Relaxed structures: Fe5Co2Pd2Ni

The amount of Cr in Fe5Co2Pd2Ni was varied, by putting it in place of one Fe atom (next to 4 Co, 4 Fe and 4 Pd) in cells of 50, 20 and 10 atoms. In each cell the atoms and the lattice relaxed.

Fe5Co2Pd2Ni (P4/mmm), spin-polarized, relaxed in BEEF-vdW (VASP):
{"group": "P4/mmm", "cell": {"a": 2.726, "c": 17.027}, "sites": [["Co", "2h", 0.5, 0.5, 0.0875], ["Fe", "1a", 0, 0, 0], ["Fe", "2g", 0, 0, 0.1796], ["Fe", "2g", 0, 0, 0.4032], ["Ni", "1d", 0.5, 0.5, 0.5], ["Pd", "2h", 0.5, 0.5, 0.291]]}

Cr substituting for Fe (next to 4 Co, 4 Fe and 4 Pd) in Fe5Co2Pd2Ni (P4/mmm), 4% Cr, spin-polarized, relaxed in PBEsol (our DFT code) (doubtful):
{"group": "P4", "cell": {"a": 5.906, "c": 16.979}, "sites": [["Co", "1b", 0.5, 0.5, 0.0889], ["Co", "1b", 0.5, 0.5, 0.9103], ["Co", "4d", 0.0988, 0.2982, 0.9119], ["Co", "4d", 0.0998, 0.3006, 0.0885], ["Cr", "1a", 0, 0, 0.8161], ["Fe", "1a", 0, 0, 0.002], ["Fe", "1a", 0, 0, 0.1818], ["Fe", "1a", 0, 0, 0.4033], ["Fe", "1a", 0, 0, 0.596], ["Fe", "4d", 0.1968, 0.6018, 0.8185], ["Fe", "4d", 0.2, 0.6004, 0.1819], ["Fe", "4d", 0.2001, 0.6001, 0.5961], ["Fe", "4d", 0.2001, 0.5999, 0.4035], ["Fe", "4d", 0.201, 0.6001, 0.0005], ["Ni", "1b", 0.5, 0.5, 0.4999], ["Ni", "4d", 0.0997, 0.2998, 0.4997], ["Pd", "1b", 0.5, 0.5, 0.2926], ["Pd", "1b", 0.5, 0.5, 0.7079], ["Pd", "4d", 0.1, 0.3, 0.2926], ["Pd", "4d", 0.1005, 0.3001, 0.7071]]}

Cr substituting for Fe (next to 4 Co, 4 Fe and 4 Pd) in Fe5Co2Pd2Ni (P4/mmm), 4% Cr, spin-polarized, relaxed in r2SCAN (our DFT code):
{"group": "P4", "cell": {"a": 6.121, "c": 16.556}, "sites": [["Co", "1b", 0.5, 0.5, 0.0895], ["Co", "1b", 0.5, 0.5, 0.9115], ["Co", "4d", 0.0998, 0.3, 0.0898], ["Co", "4d", 0.1014, 0.3026, 0.9125], ["Cr", "1a", 0, 0, 0.817], ["Fe", "1a", 0, 0, 0.1796], ["Fe", "1a", 0, 0, 0.4024], ["Fe", "1a", 0, 0, 0.5975], ["Fe", "1a", 0, 0, 0.9997], ["Fe", "4d", 0.1999, 0.6002, 0.0008], ["Fe", "4d", 0.2001, 0.5973, 0.8213], ["Fe", "4d", 0.2002, 0.6004, 0.1795], ["Fe", "4d", 0.2003, 0.6001, 0.4023], ["Fe", "4d", 0.2004, 0.6007, 0.5967], ["Ni", "1b", 0.5, 0.5, 0.4997], ["Ni", "4d", 0.0996, 0.3003, 0.4996], ["Pd", "1b", 0.5, 0.5, 0.2895], ["Pd", "1b", 0.5, 0.5, 0.7096], ["Pd", "4d", 0.1, 0.3001, 0.2896], ["Pd", "4d", 0.101, 0.3024, 0.7088]]}

Cr substituting for Fe (next to 4 Co, 4 Fe and 4 Pd) in Fe5Co2Pd2Ni (P4/mmm), 10% Cr, spin-polarized, relaxed in PBEsol (our DFT code) (doubtful):
20
Lattice="-2.6146 2.6146 0 -2.6146 -2.6146 0 2.6146 0 17.2636" pbc="T T T"
Fe -2.615 0 0.043
Fe 0 0 0.025
Co -1.307 -1.307 1.559
Co -1.307 1.307 1.559
Fe -2.615 0 3.167
Fe 0 0 3.171
Pd -1.307 -1.307 5.07
Pd -1.307 1.307 5.07
Fe -2.615 0 6.966
Fe 0 0 6.967
Ni -1.307 -1.307 8.622
Ni -1.307 1.307 8.622
Fe -2.615 0 10.291
Fe 0 0 10.266
Pd -1.307 -1.307 12.185
Pd -1.307 1.307 12.185
Fe -2.615 0 14.126
Cr 0 0 14.074
Co -1.307 -1.307 15.702
Co -1.307 1.307 15.702

Cr substituting for Fe (next to 4 Co, 4 Fe and 4 Pd) in Fe5Co2Pd2Ni (P4/mmm), 10% Cr, spin-polarized, relaxed in r2SCAN (our DFT code) (doubtful):
20
Lattice="-2.7458 2.7458 0 -2.7458 -2.7458 0 2.7458 0 16.5439" pbc="T T T"
Fe -2.746 0 0.009
Fe 0 0 0.031
Co -1.373 -1.373 1.496
Co -1.373 1.373 1.496
Fe -2.746 0 2.971
Fe 0 0 2.97
Pd -1.373 -1.373 4.787
Pd -1.373 1.373 4.787
Fe 0 0 6.647
Fe -2.746 0 6.651
Ni -1.373 -1.373 8.251
Ni -1.373 1.373 8.251
Fe -2.746 0 9.861
Fe 0 0 9.86
Pd -1.373 -1.373 11.71
Pd -1.373 1.373 11.71
Cr 0 0 13.513
Fe -2.746 0 13.647
Co -1.373 -1.373 15.124
Co -1.373 1.373 15.124

Cr substituting for Fe (next to 4 Co, 4 Fe and 4 Pd) in Fe5Co2Pd2Ni (P4/mmm), 20% Cr, spin-polarized, relaxed in PBEsol (our DFT code):
10
Lattice="2.5882 0 0 0 2.5882 0 0 0 17.4832" pbc="T T T"
Fe 0 0 0.008
Co 1.294 1.294 1.584
Fe 0 0 3.222
Pd 1.294 1.294 5.145
Fe 0 0 7.066
Ni 1.294 1.294 8.743
Fe 0 0 10.415
Pd 1.294 1.294 12.356
Cr 0 0 14.278
Co 1.294 1.294 15.859

Cr substituting for Fe (next to 4 Co, 4 Fe and 4 Pd) in Fe5Co2Pd2Ni (P4/mmm), 20% Cr, spin-polarized, relaxed in r2SCAN (our DFT code) (doubtful):
10
Lattice="2.7435 0 0 0 2.7435 0 0 0 16.5486" pbc="T T T"
Fe 0 0 0.016
Co 1.372 1.372 1.493
Fe 0 0 2.971
Pd 1.372 1.372 4.79
Fe 0 0 6.649
Ni 1.372 1.372 8.249
Fe 0 0 9.866
Pd 1.372 1.372 11.732
Cr 0 0 13.574
Co 1.372 1.372 15.131
